Relaxed structures: MgSc2S4

In MgSc2S4, a fraction x of the Mg atoms was replaced by Zn. Every composition used one cell of 14 atoms with 2 of these sites, and the atoms and the lattice relaxed.

MgZnSc4S8 (F-43m), relaxed in r2SCAN (VASP):
{"group": "F-43m", "cell": {"a": 10.582}, "sites": [["Mg", "4d", 0.25, 0.25, 0.75], ["S", "16e", 0.1176, 0.1176, 0.6176], ["S", "16e", 0.1296, 0.1296, 0.1296], ["Sc", "16e", 0.1249, 0.1249, 0.3751], ["Zn", "4a", 0, 0, 0]]}

ZnSc2S4 (Fd-3m), relaxed in r2SCAN (VASP):
{"group": "Fd-3m", "origin": 2, "cell": {"a": 10.5}, "sites": [["S", "32e", 0.0045, 0.0045, 0.2455], ["Sc", "16c", 0, 0, 0], ["Zn", "8b", 0.125, 0.125, 0.625]]}
